Crystal record: TiMnRuSn (F-43m)

The starting structure is a calculated one from the Open Quantum Materials Database.

How was it computed?
The geometry is from PBEsol (our DFT code, 420 eV cutoff) under symmetry constraints. Single-point runs followed with LDA (VASP). Values from the machine-learned potential MACE-MPA-0 follow a separate relaxation.

Computing times, on virtual CPUs of a shared AMD EPYC server
Method | k-points | One run
PBEsol (our DFT code) | 11×11×11 | 50 s on 1 CPU
LDA (VASP) | 11×11×11 | not given
r2SCAN (VASP) | 11×11×11 | not given
MVS (VASP) | 11×11×11 | not given
MACE-MPA-0 | n/a | under 1 s on 1 CPU
PBEsol+DMFT (w2dynamics) | 10×10×10 | not given
One run is the wall time to compute the 4-atom cell from scratch, at fixed geometry with those k-points, plus any analysis of its bands, orbitals and charges, which differs between methods. DMFT's k-points and times are for primitive cells, which can have fewer atoms, and one run covers its bands and all the iterations of its loop.

The formation energy's elemental references include antiferromagnetic fcc Mn. The density of states is a broadened average over interpolated bands, and can be 20% or more from the value at the Fermi level itself. The spins were started parallel, and another order may lie lower.

What does the calculation predict?
Property | PBEsol | MACE-MPA-0 | LDA
Formation energy (eV/atom) | −0.353 | −0.366 | n/a
Spin moment per atom (μB) | 0.23 | n/a | 0.22
Volume per atom (Å³) | 14.51 | 15.26 | n/a
Bulk modulus (GPa) | 206 | 167 | n/a
Density of states at E_F (states/eV per atom) | 0.74 | n/a | 0.80

It has no band gap in PBEsol, and the states at the Fermi level are mainly Mn d. The hybrid HSE06 in our DFT code has no result, as its electronic state failed the program's own checks. The hybrid HSE12s in our DFT code has no result, as its electronic state failed the program's own checks. Dynamical mean-field theory (PBEsol+DMFT in w2dynamics; U = 6 eV and J = 0.76 eV on Mn d; U = 4.7 eV and J = 0.62 eV on Ru d; U = 3.7 eV and J = 0.57 eV on Ti d) describes the paramagnet at 600 K. Such results depend on U and J. The paramagnet is a metal whose quasiparticles are damped, so its mass enhancement is rough. It has a mass enhancement of 2.0 and unscreened d moments of up to 1.3 μB.

What is known of its stability?
At 0 K, PBEsol finds no imaginary vibration at the zone centre.

Where are the atoms?
data_TiMnRuSn
_symmetry_space_group_name_H-M 'F-43m'
_symmetry_Int_Tables_number 216
_cell_length_a 6.146
_cell_length_b 6.146
_cell_length_c 6.146
_cell_angle_alpha 90
_cell_angle_beta 90
_cell_angle_gamma 90
loop_
_atom_site_label
_atom_site_fract_x
_atom_site_fract_y
_atom_site_fract_z
Ti1 0 0 0
Mn1 0.25 0.25 0.25
Ru1 0.25 0.25 0.75
Sn1 0 0 0.5